Relaxed structures: Zr2AlN

One point defect at a time was put into Zr2AlN: N vacancy; Al-on-N antisite; Al vacancy. The perfect cell has 32 atoms. Its lattice was held, and the atoms relaxed.

A neutral N vacancy in Zr2AlN (P63/mmc), 32-atom cell, relaxed in PBEsol (VASP):
{"group": "P-3m1", "cell": {"a": 6.446, "c": 14.315}, "sites": [["Al", "2d", "1/3", "2/3", 0.2492], ["Al", "6i", 0.1684, 0.3369, 0.75], ["N", "1a", 0, 0, 0], ["N", "3e", 0, 0.5, 0], ["N", "3f", 0, 0.5, 0.5], ["Zr", "2d", "1/3", "2/3", 0.5863], ["Zr", "2d", "1/3", "2/3", 0.9133], ["Zr", "6i", 0.1665, 0.333, 0.0884], ["Zr", "6i", 0.1716, 0.3433, 0.4104]]}

A neutral Al-on-N antisite in Zr2AlN (P63/mmc), 32-atom cell, relaxed in PBEsol (VASP):
{"group": "P-3m1", "cell": {"a": 6.446, "c": 14.315}, "sites": [["Al", "1b", 0, 0, 0.5], ["Al", "2d", "1/3", "2/3", 0.2414], ["Al", "6i", 0.1742, 0.3483, 0.7526], ["N", "1a", 0, 0, 0], ["N", "3e", 0, 0.5, 0], ["N", "3f", 0, 0.5, 0.5], ["Zr", "2d", "1/3", "2/3", 0.5845], ["Zr", "2d", "1/3", "2/3", 0.9158], ["Zr", "6i", 0.1659, 0.3318, 0.0881], ["Zr", "6i", 0.1803, 0.3605, 0.4022]]}

A neutral Al vacancy in Zr2AlN (P63/mmc), 32-atom cell, relaxed in PBEsol (VASP):
{"group": "P-6m2", "cell": {"a": 6.446, "c": 14.315}, "sites": [["Al", "1d", "1/3", "2/3", 0.5], ["Al", "3j", 0.0104, 0.5052, 0], ["Al", "3k", 0.3295, 0.1648, 0.5], ["N", "2i", "2/3", "1/3", 0.2453], ["N", "6n", 0.1673, 0.3346, 0.2484], ["Zr", "2g", 0, 0, 0.3355], ["Zr", "2h", "1/3", "2/3", 0.161], ["Zr", "6n", 0.3315, 0.1658, 0.1596], ["Zr", "6n", 0.5003, 0.0007, 0.3365]]}
